Relaxed structures: BaSrTi2O6

In BaSrTi2O6 at 3 GPa, every Ti atom was replaced by Nb or Hf. Each began in the structure of BaSrTi2O6, and the atoms and the lattice relaxed at 3 GPa within its symmetry.

BaSrNb2O6 (P4/mmm), at 3 GPa, relaxed in PBE (VASP):
{"group": "P4/mmm", "cell": {"a": 5.767, "c": 4.059}, "sites": [["Ba", "1c", 0.5, 0.5, 0], ["Nb", "2e", 0, 0.5, 0.5], ["O", "2f", 0, 0.5, 0], ["O", "4k", 0.2459, 0.2459, 0.5], ["Sr", "1a", 0, 0, 0]]}

BaSrHf2O6 (P4/mmm), at 3 GPa, relaxed in PBE (VASP):
{"group": "P4/mmm", "cell": {"a": 5.863, "c": 4.143}, "sites": [["Ba", "1c", 0.5, 0.5, 0], ["Hf", "2e", 0, 0.5, 0.5], ["O", "2f", 0, 0.5, 0], ["O", "4k", 0.2468, 0.2468, 0.5], ["Sr", "1a", 0, 0, 0]]}
